Relaxed structures: HfTa2MoC4

In HfTa2MoC4, every Mo atom was replaced by Nb or W. Each began in the structure of HfTa2MoC4, and the atoms and the lattice relaxed within its symmetry.

HfTa2WC4 (R3m), relaxed in r2SCAN (VASP):
{"group": "R3m", "cell": {"a": 3.167, "c": 30.991}, "sites": [["C", "3a", 0, 0, 0.1246], ["C", "3a", 0, 0, 0.3783], ["C", "3a", 0, 0, 0.6236], ["C", "3a", 0, 0, 0.8736], ["Hf", "3a", 0, 0, 0.001], ["Ta", "3a", 0, 0, 0.2486], ["Ta", "3a", 0, 0, 0.4992], ["W", "3a", 0, 0, 0.751]]}

HfTa2WC4 (R3m), relaxed in PBEsol (VASP):
{"group": "R3m", "cell": {"a": 3.149, "c": 30.825}, "sites": [["C", "3a", 0, 0, 0.1244], ["C", "3a", 0, 0, 0.3784], ["C", "3a", 0, 0, 0.6235], ["C", "3a", 0, 0, 0.8737], ["Hf", "3a", 0, 0, 0.001], ["Ta", "3a", 0, 0, 0.2486], ["Ta", "3a", 0, 0, 0.4993], ["W", "3a", 0, 0, 0.7511]]}
